Computed properties of RbCsMgBr3Cl (Imm2)

This crystal was built from RbKMgCl4 (I4mm) by replacing K by Cs, then replacing 75% of the Cl by Br in an ordered pattern.

Method
We optimised the atoms and lattice with plane-wave r2SCAN in our DFT code, keeping the symmetry. We then ran the hybrid HSE06 (our DFT code) on the result. For comparison we relaxed it with PBEsol (our DFT code).

Computing times, on virtual CPUs of a shared AMD EPYC server
Method | k-points | One run
r2SCAN (our DFT code) | 5×5×5 | 53 s on 1 CPU
PBEsol (our DFT code) | 5×5×5 | 29 s on 1 CPU
TASK (VASP) | 5×5×5 | not given
r2SCAN+D3(BJ) (GPAW) | 5×5×5 | not given
DD-r2SCANH (VASP) | 3×3×3 | not given
HSE06 (our DFT code) | 3×3×3 | 46 s on 1 CPU
One run is the wall time to compute the 7-atom cell from scratch, at fixed geometry with those k-points, plus any analysis of its bands, orbitals and charges, which differs between methods. One run of DD-r2SCANH (VASP) leaves out the run for its permittivity.

The formation energy's elemental references include the Br2 molecule.

Structure
The crystal is orthorhombic (Imm2). Its primitive cell in fractional coordinates:
a, b, c = 5.369, 5.075, 9.494 Å; α, β, γ = 105.5°, 73.57°, 90°
Mg 0.6434 0.3566 0.7132
Br 0.4904 0.5096 0.0192
Br 0.7978 0.2022 0.4044
Br 0.1401 0.3599 0.7199
Cl 0.6424 0.8576 0.7152
Cs 0.2865 0.7135 0.4271
Rb 0.0034 0.9966 0.9932

Properties
Property | r2SCAN | HSE06 | PBEsol
Band gap (eV) | 4.77 | 5.22 | 4.02
Formation energy (eV/atom) | −2.081 | n/a | −1.866
Volume per atom (Å³) | 34.04 | n/a | 33.00
Mean static permittivity | 7.1 | n/a | 8.0
Bulk modulus (GPa) | n/a | n/a | 19

In r2SCAN the gap is indirect; the valence edge is mainly Br p. The hybrid DD-r2SCANH in the program VASP disagrees on the band gap, giving 7.10 eV. TASK in the program VASP disagrees on the band gap, giving 6.84 eV.

Stability
At 0 K, r2SCAN finds no imaginary vibration at the zone centre. Its r2SCAN energy of mixing from RbCsMgCl4 and RbCsMgBr4 in the I4mm structure is −8 meV/atom.